Relaxed structures: KAuCdS2

A uniaxial stress strained KAuCdS2 along [100]. Positive strain is tensile. Indices refer to the conventional cell of the ordered crystal (P2/c). The atoms and the rest of the lattice relaxed, so that the only stress is the imposed one.

KAuCdS2 (P2/c), relaxed in PBEsol (VASP) (doubtful: two programs disagree under PBEsol):
{"group": "P2/c", "cell": {"a": 6.925, "b": 5.341, "c": 7.09, "beta": 104.82}, "sites": [["Au", "2b", 0.5, 0.5, 0], ["Cd", "2f", 0.5, 0.0144, 0.25], ["K", "2e", 0, 0.3003, 0.75], ["S", "4g", 0.2593, 0.193, 0.4472]]}

KAuCdS2 (P2/c), -0.5% uniaxial strain along [100], relaxed in HSE06 (VASP):
{"group": "P2/c", "cell": {"a": 6.948, "b": 5.589, "c": 7.168, "beta": 104.01}, "sites": [["Au", "2b", 0.5, 0.5, 0], ["Cd", "2f", 0.5, 0.0105, 0.25], ["K", "2e", 0, 0.2982, 0.75], ["S", "4g", 0.2683, 0.1959, 0.4508]]}

KAuCdS2 (P2/c), -0.5% uniaxial strain along [100], relaxed in PBEsol (VASP):
{"group": "P2/c", "cell": {"a": 6.891, "b": 5.352, "c": 7.098, "beta": 104.77}, "sites": [["Au", "2b", 0.5, 0.5, 0], ["Cd", "2f", 0.5, 0.0144, 0.25], ["K", "2e", 0, 0.3012, 0.75], ["S", "4g", 0.2588, 0.1928, 0.4475]]}

KAuCdS2 (P2/c), -0.5% uniaxial strain along [100], relaxed in r2SCAN (VASP):
{"group": "P2/c", "cell": {"a": 6.956, "b": 5.418, "c": 7.169, "beta": 104.6}, "sites": [["Au", "2b", 0.5, 0.5, 0], ["Cd", "2f", 0.5, 0.0144, 0.25], ["K", "2e", 0, 0.3013, 0.75], ["S", "4g", 0.261, 0.1936, 0.4486]]}

KAuCdS2 (P2/c), +0.5% uniaxial strain along [100], relaxed in HSE06 (VASP):
{"group": "P2/c", "cell": {"a": 7.018, "b": 5.571, "c": 7.151, "beta": 104.16}, "sites": [["Au", "2b", 0.5, 0.5, 0], ["Cd", "2f", 0.5, 0.0103, 0.25], ["K", "2e", 0, 0.2954, 0.75], ["S", "4g", 0.2692, 0.1962, 0.4502]]}

KAuCdS2 (P2/c), +0.5% uniaxial strain along [100], relaxed in PBEsol (VASP):
{"group": "P2/c", "cell": {"a": 6.96, "b": 5.33, "c": 7.083, "beta": 104.88}, "sites": [["Au", "2b", 0.5, 0.5, 0], ["Cd", "2f", 0.5, 0.0144, 0.25], ["K", "2e", 0, 0.2995, 0.75], ["S", "4g", 0.2597, 0.1932, 0.447]]}

KAuCdS2 (P2/c), +0.5% uniaxial strain along [100], relaxed in r2SCAN (VASP):
{"group": "P2/c", "cell": {"a": 7.026, "b": 5.396, "c": 7.154, "beta": 104.73}, "sites": [["Au", "2b", 0.5, 0.5, 0], ["Cd", "2f", 0.5, 0.0144, 0.25], ["K", "2e", 0, 0.2994, 0.75], ["S", "4g", 0.2618, 0.194, 0.4482]]}

KAuCdS2 (P2/c), +1% uniaxial strain along [100], relaxed in HSE06 (VASP) (doubtful: two programs disagree under PBEsol):
{"group": "P2/c", "cell": {"a": 7.053, "b": 5.561, "c": 7.146, "beta": 104.22}, "sites": [["Au", "2b", 0.5, 0.5, 0], ["Cd", "2f", 0.5, 0.0103, 0.25], ["K", "2e", 0, 0.2943, 0.75], ["S", "4g", 0.2697, 0.1963, 0.4499]]}

KAuCdS2 (P2/c), +1% uniaxial strain along [100], relaxed in PBEsol (VASP) (doubtful: two programs disagree under PBEsol):
{"group": "P2/c", "cell": {"a": 6.995, "b": 5.319, "c": 7.076, "beta": 104.94}, "sites": [["Au", "2b", 0.5, 0.5, 0], ["Cd", "2f", 0.5, 0.0143, 0.25], ["K", "2e", 0, 0.2987, 0.75], ["S", "4g", 0.2602, 0.1933, 0.4468]]}

KAuCdS2 (P2/c), +1% uniaxial strain along [100], relaxed in r2SCAN (VASP) (doubtful: two programs disagree under PBEsol):
{"group": "P2/c", "cell": {"a": 7.061, "b": 5.385, "c": 7.146, "beta": 104.8}, "sites": [["Au", "2b", 0.5, 0.5, 0], ["Cd", "2f", 0.5, 0.0145, 0.25], ["K", "2e", 0, 0.2985, 0.75], ["S", "4g", 0.2622, 0.1942, 0.448]]}

KAuCdS2 (P2/c), +1% uniaxial strain along [100], other dimensions held, relaxed in HSE06 (VASP):
{"group": "P2/c", "cell": {"a": 7.053, "b": 5.585, "c": 7.162, "beta": 104.23}, "sites": [["Au", "2b", 0.5, 0.5, 0], ["Cd", "2f", 0.5, 0.0108, 0.25], ["K", "2e", 0, 0.294, 0.75], ["S", "4g", 0.2707, 0.1965, 0.4506]]}

KAuCdS2 (P2/c), +1% uniaxial strain along [100], other dimensions held, relaxed in PBEsol (VASP):
{"group": "P2/c", "cell": {"a": 6.995, "b": 5.341, "c": 7.095, "beta": 104.96}, "sites": [["Au", "2b", 0.5, 0.5, 0], ["Cd", "2f", 0.5, 0.0147, 0.25], ["K", "2e", 0, 0.2984, 0.75], ["S", "4g", 0.2611, 0.1934, 0.4473]]}

KAuCdS2 (P2/c), +1% uniaxial strain along [100], other dimensions held, relaxed in r2SCAN (VASP):
{"group": "P2/c", "cell": {"a": 7.061, "b": 5.408, "c": 7.165, "beta": 104.81}, "sites": [["Au", "2b", 0.5, 0.5, 0], ["Cd", "2f", 0.5, 0.0147, 0.25], ["K", "2e", 0, 0.2981, 0.75], ["S", "4g", 0.2632, 0.1942, 0.4484]]}
